Relaxed structures: Fe2AsCl

Sheets with different numbers of (001) layers were taken from layered Fe2AsCl, stacked as in the bulk. Each sheet stands free in vacuum, and its atoms and in-plane lattice relaxed.

A sheet of Fe2AsCl (P4mm), 1 layer, spin-polarized, relaxed in rev-vdW-DF2 (VASP):
4
Lattice="3.4159 0 0 0 3.4159 0 0 0 16.4106" pbc="T T F"
Cl 0 0 6.47
Fe 1.708 0 8.209
Fe 0 1.708 8.209
As 1.708 1.708 9.937

A sheet of Fe2AsCl (P4mm), 2 layers, spin-polarized, relaxed in rev-vdW-DF2 (VASP):
8
Lattice="3.4261 0 0 0 3.4261 0 0 0 22.4012" pbc="T T F"
Cl 0 0 6.439
Fe 1.713 0 8.172
Fe 0 1.713 8.172
As 1.713 1.713 9.89
Cl 0 0 12.513
Fe 1.713 0 14.235
Fe 0 1.713 14.235
As 1.713 1.713 15.956
